Crystal record: RbAsI4O12 (C2)

RbAsI4O12 was modelled from RbAuI4O12 (C2) by replacing Au by As.

VASP relaxed the cell in HSE06, with PBE PAW potentials (O, As, Rb_sv, I_GW), a 520 eV cutoff, Gaussian smearing of 0.02 eV, 25% exact exchange screened at 0.2 1/Å, and energies, forces and stresses corrected to twice the k-points along each axis by r2SCAN's change. A copy was also relaxed with r2SCAN (VASP).

Computing times, on virtual CPUs of a shared Intel Xeon server
Method | k-points | One run
HSE06 (VASP) | 3×3×2 | 10 min on 16 CPUs
r2SCAN (VASP) | 4×4×3 | 4.3 min on 4 CPUs
One run is the wall time to compute the 18-atom cell from scratch, at fixed geometry with those k-points, plus any analysis of its bands, orbitals and charges, which differs between methods. Semilocal runs correct the energies, forces and stresses of HSE06 (VASP) for a coarse k-mesh, and a single run's time leaves them out.

An atom moved by 1.1 Å as the cell relaxed, so its bonds may not be those that it was built with. Spin-orbit coupling is left out of the properties listed below, though the crystal holds I. The formation energy's elemental references include the I2 molecule. The HSE06 k-mesh is coarse, which can put its gap about 0.1 eV off.

The crystal is monoclinic (C2). Its primitive cell in fractional coordinates:
a, b, c = 7.222, 7.222, 9 Å; α, β, γ = 107.44°, 107.44°, 46.66°
O 0.4592 0.5777 0.2124
O 0.4223 0.5408 0.7876
O 0.9643 0.1999 0.7375
O 0.8001 0.0357 0.2625
O 0.7975 0.404 0.4861
O 0.596 0.2025 0.5139
O 0.422 0.909 0.4825
O 0.091 0.578 0.5175
O 0.938 0.4469 0.0297
O 0.5531 0.062 0.9703
O 0.448 0.9629 0.1904
O 0.0371 0.552 0.8096
Rb 0.0514 0.9486 0
I 0.6403 0.654 0.3506
I 0.346 0.3597 0.6494
I 0.8166 0.5271 0.8355
I 0.4729 0.1834 0.1645
As 0.903 0.097 0.5

Method | Band gap (eV) | Formation energy (eV/atom) | Volume per atom (Å³)
HSE06 | 4.42 | −0.552 | 17.93
r2SCAN | 3.38 | −0.697 | 16.87

In HSE06 the valence edge is mainly O p. The machine-learned potential MACE-MPA-0 disagrees on the volume per atom, giving 19.64 Å³.

At 0 K, the machine-learned potential MACE-MPA-0 finds no imaginary vibration in a supercell of 72 atoms.